Orthorhombic CoP4 from first principles

The starting structure is that of MnB4 (Pnnm), with B replaced by P and Mn replaced by Co.

We optimised the atoms and lattice with plane-wave PBEsol in VASP, keeping the symmetry.

Computing times, on virtual CPUs of a shared server
Method | k-points | One run
PBEsol (VASP) | 11×11×11 | 2 min on 1 CPU
SCAN (VASP) | 11×11×11 | 6.5 min on 2 CPUs
One run is the wall time to compute the 5-atom cell from scratch, at fixed geometry with those k-points, plus any analysis of its bands, orbitals and charges, which differs between methods.

A machine-learned potential finds that this structure, once disturbed, distorts and gains at least 35 meV per atom. The density of states is a broadened average over interpolated bands, and can be 20% or more from the value at the Fermi level itself. The properties listed below are for a state with no moment on Co. The formation energy's elemental references include orthorhombic P.

Property | PBEsol
Formation energy (eV/atom) | −0.029
Volume per atom (Å³) | 14.50
Density of states at E_F (states/eV per atom) | 0.46
Highest phonon at Γ (cm⁻¹) | 364

It has no band gap in PBEsol, and the states at the Fermi level are mainly Co d and P p. Local-orbital PBE in the program SIESTA disagrees on the volume per atom, giving 15.62 Å³. The machine-learned potential SevenNet-l3i5 has no result, as it relaxes the crystal to another structure.

At 0 K, PBEsol finds it unstable, with imaginary vibration at the zone centre (down to 91i cm⁻¹).

The crystal is orthorhombic (Immm). Its primitive cell in POSCAR format:
CoP4
1.0
0 0 3.2892
-4.856 0 0
2.428 -4.5378 -1.6446
P Co
4 1
Direct
0.6271 0.3651 0.2541
0.3729 0.6349 0.7459
0.3729 0.1109 0.7459
0.6271 0.8891 0.2541
0 0 0